Crystal record: Pb3SiGe8 (P1)

Pb3SiGe8 was derived from SnGe2 (Imm2; itself made from Ge by substitution) by replacing Sn by Pb, then replacing 25% of the Pb by Si in an ordered pattern.

The DFT code relaxed the cell in r2SCAN, with the DFT code's soft PAW datasets, plane waves to 500 eV, Gaussian smearing of 0.1 eV. A copy was also relaxed with PBEsol and the machine-learned potential PET-OMat-S.

Computing times, on virtual CPUs of a shared AMD EPYC server
Method | k-points | One run
r2SCAN | 5×5×4 | 2.9 min on 2 CPUs
PBEsol | 5×5×4 | 3.4 min on 1 CPU
HSE06 | 5×5×4 | 5 min on 16 CPUs
PET-OMat-S | n/a | under 1 s on 1 CPU
One run is the wall time to compute the 12-atom cell from scratch, at fixed geometry with those k-points, plus any analysis of its bands, orbitals and charges, which differs between methods.

The density of states is a broadened average over interpolated bands, and can be 20% or more from the value at the Fermi level itself.

data_Pb3SiGe8
_symmetry_space_group_name_H-M 'P1'
_symmetry_Int_Tables_number 1
_cell_length_a 7.326
_cell_length_b 7.329
_cell_length_c 7.329
_cell_angle_alpha 60.01
_cell_angle_beta 80.21
_cell_angle_gamma 70.05
loop_
_atom_site_label
_atom_site_fract_x
_atom_site_fract_y
_atom_site_fract_z
Ge1 0.5178 0.3265 0.3063
Ge2 0.9759 0.8606 0.3131
Ge3 0.1239 0.1183 0.0132
Ge4 0.6252 0.6266 0.9941
Ge5 0.5176 0.6932 0.6539
Ge6 0.0131 0.1598 0.6964
Ge7 0.4916 0.9796 0.0289
Ge8 0.9873 0.4836 0.001
Si1 0.6237 0.9635 0.3253
Pb1 0.1247 0.459 0.3327
Pb2 0.624 0.2892 0.6706
Pb3 0.1253 0.7901 0.6644

At 0 K, r2SCAN finds no imaginary vibration at the zone centre. In r2SCAN it is unstable against its elements.

Formation energy (eV/atom): r2SCAN gives 0.159, PBEsol gives 0.181, PET-OMat-S gives 0.173
Volume per atom (Å³): r2SCAN gives 26.70, PBEsol gives 26.56, PET-OMat-S gives 27.95
Bulk modulus (GPa): PBEsol gives 53, PET-OMat-S gives 47
Density of states within 0.4 eV of E_F (states/eV per atom): r2SCAN gives 0.08, PBEsol gives 0.12

It has no band gap in r2SCAN. It has none in HSE06 either.